Relaxed structures: Ta8V

Films of Ta8V were cut with (100) or (110) faces. Each has the bulk's composition, and bare surfaces. The in-plane lattice was held at the bulk's, and all atoms relaxed.

The (100) surface of Ta8V (I4/mmm), 9.7 Å film, relaxed in r2SCAN:
18
Lattice="9.8193 0 0 0 3.2772 0 0 0 21.1504" pbc="T T F"
Ta 0 0 6.628
Ta 3.45 0 6.71
Ta 6.369 0 6.71
Ta 1.664 1.639 8.055
Ta 8.156 1.639 8.055
V 4.91 1.639 8.167
Ta 0 0 9.671
Ta 3.292 0 9.724
Ta 6.527 0 9.724
Ta 1.618 1.639 11.427
Ta 8.202 1.639 11.427
Ta 4.91 1.639 11.479
V 0 0 12.983
Ta 3.246 0 13.096
Ta 6.573 0 13.096
Ta 1.46 1.639 14.441
Ta 8.36 1.639 14.441
Ta 4.91 1.639 14.523

The (100) surface of Ta8V (I4/mmm), 9.7 Å film, relaxed in PBEsol:
18
Lattice="9.7511 0 0 0 3.2519 0 0 0 21.1504" pbc="T T F"
Ta 0 0 6.637
Ta 3.416 0 6.723
Ta 6.335 0 6.723
Ta 1.651 1.626 8.076
Ta 8.101 1.626 8.076
V 4.876 1.626 8.174
Ta 0 0 9.687
Ta 3.273 0 9.722
Ta 6.478 0 9.722
Ta 1.603 1.626 11.429
Ta 8.149 1.626 11.429
Ta 4.876 1.626 11.464
V 0 0 12.976
Ta 3.225 0 13.075
Ta 6.526 0 13.075
Ta 1.46 1.626 14.428
Ta 8.291 1.626 14.428
Ta 4.876 1.626 14.514

The (110) surface of Ta8V (I4/mmm), 13.8 Å film, relaxed in r2SCAN:
18
Lattice="7.134 -0.003 0 -0.7514 3.1899 0 0 0 24.4532" pbc="T T F"
Ta 4.489 1.058 6.521
Ta 1.893 2.129 6.521
Ta 0 0 6.675
Ta 2.203 0.519 8.746
Ta 4.179 2.668 8.746
V -0.376 1.595 8.76
Ta 0 0 11.001
Ta 4.515 1.063 11.06
Ta 1.868 2.123 11.06
Ta 2.244 0.529 13.393
Ta 4.139 2.658 13.393
Ta -0.376 1.595 13.452
V 0 0 15.694
Ta 4.555 1.073 15.707
Ta 1.828 2.114 15.707
Ta -0.376 1.595 17.778
Ta 2.269 0.534 17.933
Ta 4.114 2.652 17.933

The (110) surface of Ta8V (I4/mmm), 13.8 Å film, relaxed in PBEsol:
18
Lattice="7.0842 -0.0017 0 -0.7456 3.1653 0 0 0 24.4532" pbc="T T F"
Ta 4.465 1.052 6.562
Ta 1.873 2.112 6.562
Ta 0 0 6.693
Ta 2.189 0.516 8.773
V -0.373 1.583 8.778
Ta 4.15 2.648 8.773
Ta 0 0 11.013
Ta 4.485 1.056 11.068
Ta 1.854 2.107 11.068
Ta 2.227 0.524 13.385
Ta -0.373 1.583 13.441
Ta 4.112 2.639 13.385
V 0 0 15.675
Ta 4.523 1.065 15.68
Ta 1.816 2.098 15.68
Ta -0.373 1.583 17.761
Ta 2.246 0.529 17.891
Ta 4.092 2.634 17.891
